Relaxed structures: In3Al2P5

Biaxial strain was applied to In3Al2P5 in the (0001) plane. Positive strain is tensile. Indices refer to the conventional cell of the ordered crystal (R3m). On the cubic axes of the simpler crystal in which Al and In aren't told apart, (0001) is of the type {111}. The atoms and the rest of the lattice relaxed, so that the only stress is the imposed one.

In3Al2P5 (R3m), -1.2% biaxial strain in the (0001) plane, relaxed in PBE (VASP):
{"group": "R3m", "cell": {"a": 4.032, "c": 50.402}, "sites": [["Al", "3a", 0, 0, 0.3991], ["Al", "3a", 0, 0, 0.6007], ["In", "3a", 0, 0, 0.2012], ["In", "3a", 0, 0, 0.7979], ["In", "3a", 0, 0, 0.9995], ["P", "3a", 0, 0, 0.1505], ["P", "3a", 0, 0, 0.3521], ["P", "3a", 0, 0, 0.5537], ["P", "3a", 0, 0, 0.7467], ["P", "3a", 0, 0, 0.9484]]}

In3Al2P5 (R3m), +1.2% biaxial strain in the (0001) plane, relaxed in PBE (VASP):
{"group": "Cm", "cell": {"a": 7.153, "b": 4.13, "c": 16.758, "beta": 98.18}, "sites": [["Al", "2a", 0.1007, 0.5, 0.802], ["Al", "2a", 0.3991, 0, 0.1972], ["In", "2a", 0.2016, 0, 0.6046], ["In", "2a", 0.2983, 0.5, 0.3949], ["In", "2a", 0.5, 0.5, 0.9999], ["P", "2a", 0.0519, 0, 0.1558], ["P", "2a", 0.1483, 0.5, 0.945], ["P", "2a", 0.2536, 0, 0.7606], ["P", "2a", 0.3499, 0.5, 0.5497], ["P", "2a", 0.4467, 0, 0.3402]]}

In3Al2P5 (R3m), +2.4% biaxial strain in the (0001) plane, relaxed in PBE (VASP):
{"group": "R3m", "cell": {"a": 4.179, "c": 49.46}, "sites": [["Al", "3a", 0, 0, 0.3994], ["Al", "3a", 0, 0, 0.601], ["In", "3a", 0, 0, 0.0003], ["In", "3a", 0, 0, 0.2019], ["In", "3a", 0, 0, 0.7987], ["P", "3a", 0, 0, 0.15], ["P", "3a", 0, 0, 0.3515], ["P", "3a", 0, 0, 0.553], ["P", "3a", 0, 0, 0.7463], ["P", "3a", 0, 0, 0.9479]]}

In3Al2P5 (R3m), +2.4% biaxial strain in the (0001) plane, other dimensions held, relaxed in PBE (VASP):
{"group": "R3m", "cell": {"a": 4.179, "c": 50.072}, "sites": [["Al", "3a", 0, 0, 0.3993], ["Al", "3a", 0, 0, 0.6008], ["In", "3a", 0, 0, 0.0001], ["In", "3a", 0, 0, 0.2018], ["In", "3a", 0, 0, 0.7986], ["P", "3a", 0, 0, 0.1501], ["P", "3a", 0, 0, 0.3516], ["P", "3a", 0, 0, 0.5532], ["P", "3a", 0, 0, 0.7465], ["P", "3a", 0, 0, 0.9481]]}
